Relaxed structures: Fe13Co2Pt

The amount of Ni in Fe13Co2Pt was varied, by putting it in place of one Fe atom (site 4 of 4) in cells of 32 and 16 atoms. In each cell the atoms and the lattice relaxed.

Ni substituting for Fe (site 4 of 4) in Fe13Co2Pt (P4/mmm), 3.85% Ni, spin-polarized, relaxed in r2SCAN:
{"group": "Fmmm", "cell": {"a": 11.501, "b": 11.52, "c": 11.524}, "sites": [["Co", "8c", 0, 0.25, 0.25], ["Co", "8i", 0, 0, 0.249], ["Fe", "4b", 0, 0, 0.5], ["Fe", "8d", 0.25, 0, 0.25], ["Fe", "8e", 0.25, 0.25, 0], ["Fe", "8f", 0.25, 0.25, 0.25], ["Fe", "8h", 0, 0.2498, 0.5], ["Fe", "32p", 0.1217, 0.1269, 0.3716], ["Fe", "32p", 0.1217, 0.1275, 0.1285], ["Ni", "4a", 0, 0, 0], ["Pt", "8g", 0.2485, 0, 0]]}

Ni substituting for Fe (site 4 of 4) in Fe13Co2Pt (P4/mmm), 3.85% Ni, spin-polarized, relaxed in PBEsol:
{"group": "Fmmm", "cell": {"a": 11.326, "b": 11.366, "c": 11.366}, "sites": [["Co", "8c", 0, 0.25, 0.25], ["Co", "8i", 0, 0, 0.2491], ["Fe", "4b", 0, 0, 0.5], ["Fe", "8d", 0.25, 0, 0.25], ["Fe", "8e", 0.25, 0.25, 0], ["Fe", "8f", 0.25, 0.25, 0.25], ["Fe", "8h", 0, 0.2496, 0], ["Fe", "32p", 0.122, 0.1277, 0.372], ["Fe", "32p", 0.1222, 0.1285, 0.1288], ["Ni", "4a", 0, 0, 0], ["Pt", "8g", 0.2481, 0, 0]]}

Ni substituting for Fe (site 4 of 4) in Fe13Co2Pt (P4/mmm), 7.69% Ni, spin-polarized, relaxed in r2SCAN:
16
Lattice="0 0 5.7695 5.7449 0 0 0 5.7523 0" pbc="T T T"
Pt 0 0 0
Ni 2.872 0 0
Fe 0 2.876 0
Co 2.872 2.876 0
Fe 1.471 1.479 1.472
Fe 4.274 1.479 1.472
Fe 1.471 4.274 1.472
Fe 4.274 4.274 1.472
Fe 0 0 2.885
Fe 2.872 0 2.885
Fe 0 2.876 2.885
Co 2.872 2.876 2.885
Fe 1.471 1.479 4.298
Fe 4.274 1.479 4.298
Fe 1.471 4.274 4.298
Fe 4.274 4.274 4.298

Ni substituting for Fe (site 4 of 4) in Fe13Co2Pt (P4/mmm), 7.69% Ni, spin-polarized, relaxed in PBEsol:
16
Lattice="0 0 5.6796 5.6789 0 0 0 5.6729 0" pbc="T T T"
Pt 0 0 0
Ni 2.839 0 0
Fe 0 2.836 0
Co 2.839 2.836 0
Fe 1.451 1.458 1.457
Fe 4.228 1.458 1.457
Fe 1.451 4.215 1.457
Fe 4.228 4.215 1.457
Fe 0 0 2.84
Fe 2.839 0 2.84
Fe 0 2.836 2.84
Co 2.839 2.836 2.84
Fe 1.451 1.458 4.222
Fe 4.228 1.458 4.222
Fe 1.451 4.215 4.222
Fe 4.228 4.215 4.222
